Relaxed structures: Cd3HgS2Te2

In Cd3HgS2Te2, every Hg atom was replaced by Be, Mg, Zn or Pb. Each began in the structure of Cd3HgS2Te2, and the atoms and the lattice relaxed within its symmetry.

Cd3HgS2Te2 (Pm), relaxed in PBEsol (VASP):
{"group": "Pm", "cell": {"a": 7.543, "b": 4.36, "c": 7.584, "beta": 109.33}, "sites": [["Cd", "1a", 0.0111, 0, 0.0306], ["Cd", "1a", 0.4927, 0, 0.4744], ["Cd", "1b", 0.9909, 0.5, 0.4752], ["Hg", "1b", 0.5067, 0.5, 0.023], ["S", "1a", 0.1274, 0, 0.3815], ["S", "1b", 0.6263, 0.5, 0.3791], ["Te", "1a", 0.6254, 0, 0.8676], ["Te", "1b", 0.1196, 0.5, 0.8686]]}

Cd3HgS2Te2 (Pm), relaxed in r2SCAN (VASP):
{"group": "Pm", "cell": {"a": 7.615, "b": 4.402, "c": 7.646, "beta": 109.34}, "sites": [["Cd", "1a", 0.0111, 0, 0.0299], ["Cd", "1a", 0.4924, 0, 0.4745], ["Cd", "1b", 0.9908, 0.5, 0.4753], ["Hg", "1b", 0.5067, 0.5, 0.0224], ["S", "1a", 0.127, 0, 0.3811], ["S", "1b", 0.6263, 0.5, 0.3795], ["Te", "1a", 0.6256, 0, 0.8683], ["Te", "1b", 0.1201, 0.5, 0.8691]]}

Cd3HgS2Te2 (Pm), relaxed in LDA (SIESTA):
{"group": "Pm", "cell": {"a": 7.395, "b": 4.292, "c": 7.455, "beta": 109.2}, "sites": [["Cd", "1a", 0.0112, 0, 0.0315], ["Cd", "1a", 0.4933, 0, 0.4732], ["Cd", "1b", 0.9901, 0.5, 0.4719], ["Hg", "1b", 0.5079, 0.5, 0.0263], ["S", "1a", 0.1281, 0, 0.3823], ["S", "1b", 0.6266, 0.5, 0.3808], ["Te", "1a", 0.624, 0, 0.8674], ["Te", "1b", 0.1187, 0.5, 0.8666]]}

Cd3BeS2Te2 (Pm), relaxed in PBEsol (VASP):
{"group": "Pm", "cell": {"a": 7.23, "b": 4.192, "c": 7.37, "beta": 110.2}, "sites": [["Be", "1b", 0.0302, 0.5, 0.5117], ["Cd", "1a", 0.016, 0, 0.9994], ["Cd", "1a", 0.4761, 0, 0.4941], ["Cd", "1b", 0.4759, 0.5, 0.9879], ["S", "1a", 0.3831, 0, 0.1282], ["S", "1b", 0.3397, 0.5, 0.6146], ["Te", "1a", 0.8941, 0, 0.6036], ["Te", "1b", 0.8848, 0.5, 0.1605]]}

Cd3BeS2Te2 (Pm), relaxed in r2SCAN (VASP):
{"group": "Pm", "cell": {"a": 7.292, "b": 4.232, "c": 7.443, "beta": 110.24}, "sites": [["Be", "1b", 0.0313, 0.5, 0.5112], ["Cd", "1a", 0.0154, 0, 0.9993], ["Cd", "1a", 0.4763, 0, 0.4936], ["Cd", "1b", 0.4759, 0.5, 0.9886], ["S", "1a", 0.3825, 0, 0.1281], ["S", "1b", 0.3392, 0.5, 0.6146], ["Te", "1a", 0.8944, 0, 0.6045], ["Te", "1b", 0.885, 0.5, 0.1601]]}

Cd3MgS2Te2 (Pm), relaxed in PBEsol (VASP):
{"group": "Pm", "cell": {"a": 7.489, "b": 4.337, "c": 7.532, "beta": 109.24}, "sites": [["Cd", "1a", 0.0045, 0, 0.0198], ["Cd", "1a", 0.4907, 0, 0.4767], ["Cd", "1b", 0.9936, 0.5, 0.4763], ["Mg", "1b", 0.5144, 0.5, 0.0353], ["S", "1a", 0.1245, 0, 0.3751], ["S", "1b", 0.6257, 0.5, 0.3766], ["Te", "1a", 0.6159, 0, 0.8708], ["Te", "1b", 0.1308, 0.5, 0.8694]]}

Cd3MgS2Te2 (Pm), relaxed in r2SCAN (VASP):
{"group": "Pm", "cell": {"a": 7.562, "b": 4.377, "c": 7.575, "beta": 109.33}, "sites": [["Cd", "1a", 0.0051, 0, 0.0208], ["Cd", "1a", 0.4917, 0, 0.4771], ["Cd", "1b", 0.9928, 0.5, 0.4765], ["Mg", "1b", 0.5129, 0.5, 0.0324], ["S", "1a", 0.1253, 0, 0.3769], ["S", "1b", 0.6243, 0.5, 0.3724], ["Te", "1a", 0.6167, 0, 0.8729], ["Te", "1b", 0.1313, 0.5, 0.871]]}

Cd3ZnS2Te2 (Pm), relaxed in HSE06 (VASP):
{"group": "Pm", "cell": {"a": 7.481, "b": 4.325, "c": 7.523, "beta": 109.68}, "sites": [["Cd", "1a", 0.022, 0, 0.0046], ["Cd", "1a", 0.4762, 0, 0.493], ["Cd", "1b", 0.4764, 0.5, 0.9911], ["S", "1a", 0.3806, 0, 0.127], ["S", "1b", 0.361, 0.5, 0.621], ["Te", "1a", 0.8813, 0, 0.6134], ["Te", "1b", 0.8763, 0.5, 0.1397], ["Zn", "1b", 0.0263, 0.5, 0.5102]]}

Cd3ZnS2Te2 (Pm), relaxed in PBEsol (VASP):
{"group": "Pm", "cell": {"a": 7.402, "b": 4.28, "c": 7.449, "beta": 109.69}, "sites": [["Cd", "1a", 0.023, 0, 0.0046], ["Cd", "1a", 0.4758, 0, 0.4935], ["Cd", "1b", 0.4756, 0.5, 0.99], ["S", "1a", 0.3821, 0, 0.1277], ["S", "1b", 0.3602, 0.5, 0.6208], ["Te", "1a", 0.8813, 0, 0.613], ["Te", "1b", 0.8761, 0.5, 0.1402], ["Zn", "1b", 0.0259, 0.5, 0.5102]]}

Cd3ZnS2Te2 (Pm), relaxed in r2SCAN (VASP):
{"group": "Pm", "cell": {"a": 7.461, "b": 4.318, "c": 7.518, "beta": 109.74}, "sites": [["Cd", "1a", 0.0226, 0, 0.0045], ["Cd", "1a", 0.4758, 0, 0.4935], ["Cd", "1b", 0.4757, 0.5, 0.9905], ["S", "1a", 0.3819, 0, 0.1277], ["S", "1b", 0.3595, 0.5, 0.6206], ["Te", "1a", 0.8821, 0, 0.6131], ["Te", "1b", 0.8767, 0.5, 0.1404], ["Zn", "1b", 0.0257, 0.5, 0.5097]]}

Cd3PbS2Te2 (Pm), unstable to distortion according to a learned potential, relaxed in PBEsol (VASP):
{"group": "Pm", "cell": {"a": 7.219, "b": 4.371, "c": 8.246, "beta": 113.55}, "sites": [["Cd", "1a", 0.0132, 0, 0.0131], ["Cd", "1a", 0.4482, 0, 0.4467], ["Cd", "1b", 0.9907, 0.5, 0.5045], ["Pb", "1b", 0.6173, 0.5, 0.0666], ["S", "1a", 0.0659, 0, 0.3525], ["S", "1b", 0.6047, 0.5, 0.4125], ["Te", "1a", 0.5972, 0, 0.8157], ["Te", "1b", 0.1627, 0.5, 0.8884]]}

Cd3PbS2Te2 (Pm), unstable to distortion according to a learned potential, relaxed in r2SCAN (VASP):
{"group": "Pm", "cell": {"a": 7.353, "b": 4.402, "c": 8.379, "beta": 113.27}, "sites": [["Cd", "1a", 0.0155, 0, 0.0181], ["Cd", "1a", 0.4571, 0, 0.4549], ["Cd", "1b", 0.9876, 0.5, 0.497], ["Pb", "1b", 0.5962, 0.5, 0.0583], ["S", "1a", 0.0765, 0, 0.355], ["S", "1b", 0.6091, 0.5, 0.4144], ["Te", "1a", 0.6056, 0, 0.8202], ["Te", "1b", 0.1525, 0.5, 0.882]]}

Cd3PbS2Te2 (Pm), unstable to distortion according to a learned potential, relaxed in LDA (SIESTA):
{"group": "Pm", "cell": {"a": 7.004, "b": 4.319, "c": 8.103, "beta": 114.7}, "sites": [["Cd", "1a", 0.0057, 0, 0.0116], ["Cd", "1a", 0.4374, 0, 0.424], ["Cd", "1b", 0.0051, 0.5, 0.5218], ["Pb", "1b", 0.6491, 0.5, 0.0746], ["S", "1a", 0.0511, 0, 0.3531], ["S", "1b", 0.6046, 0.5, 0.4086], ["Te", "1a", 0.5752, 0, 0.8012], ["Te", "1b", 0.1719, 0.5, 0.9051]]}

Cd3PbS2Te2 (Pm), held on the lattice of Cd3HgS2Te2, relaxed in HSE06 (VASP):
{"group": "Pm", "cell": {"a": 7.618, "b": 4.405, "c": 7.648, "beta": 109.38}, "sites": [["Cd", "1a", 0.4777, 0, 0.4612], ["Cd", "1a", 0.9974, 0, 0.9969], ["Cd", "1b", 0.9935, 0.5, 0.4619], ["Pb", "1b", 0.5258, 0.5, 0.0629], ["S", "1a", 0.1156, 0, 0.3523], ["S", "1b", 0.6537, 0.5, 0.4649], ["Te", "1a", 0.6129, 0, 0.8486], ["Te", "1b", 0.1233, 0.5, 0.8512]]}

Cd3PbS2Te2 (Pm), held on the lattice of Cd3HgS2Te2, relaxed in PBEsol (VASP):
{"group": "Pm", "cell": {"a": 7.54, "b": 4.362, "c": 7.584, "beta": 109.29}, "sites": [["Cd", "1a", 0.4757, 0, 0.4557], ["Cd", "1a", 0.9927, 0, 0.9898], ["Cd", "1b", 0.9947, 0.5, 0.4574], ["Pb", "1b", 0.5293, 0.5, 0.0734], ["S", "1a", 0.1142, 0, 0.3463], ["S", "1b", 0.6602, 0.5, 0.4809], ["Te", "1a", 0.6065, 0, 0.8476], ["Te", "1b", 0.1267, 0.5, 0.8488]]}

Cd3PbS2Te2 (Pm), held on the lattice of Cd3HgS2Te2, relaxed in r2SCAN (VASP):
{"group": "Pm", "cell": {"a": 7.613, "b": 4.404, "c": 7.645, "beta": 109.32}, "sites": [["Cd", "1a", 0.4778, 0, 0.4601], ["Cd", "1a", 0.9952, 0, 0.9933], ["Cd", "1b", 0.9942, 0.5, 0.4589], ["Pb", "1b", 0.5259, 0.5, 0.0681], ["S", "1a", 0.1158, 0, 0.3496], ["S", "1b", 0.6569, 0.5, 0.471], ["Te", "1a", 0.6103, 0, 0.8498], ["Te", "1b", 0.1239, 0.5, 0.8492]]}
